Relaxed structures: CuTi2S4

In CuTi2S4, a fraction x of the Ti atoms was replaced by Cr. Every composition used one cell of 14 atoms with 4 of these sites, and the atoms and the lattice relaxed.

CuTiCrS4 (Imma), spin-polarized, relaxed in PBEsol (VASP):
{"group": "Imma", "cell": {"a": 6.838, "b": 7.041, "c": 9.756}, "sites": [["Cr", "4a", 0, 0, 0], ["Cu", "4e", 0, 0.25, 0.6267], ["S", "8h", 0, 0.0081, 0.2433], ["S", "8i", 0.2332, 0.25, 0.0031], ["Ti", "4c", 0.25, 0.25, 0.25]]}
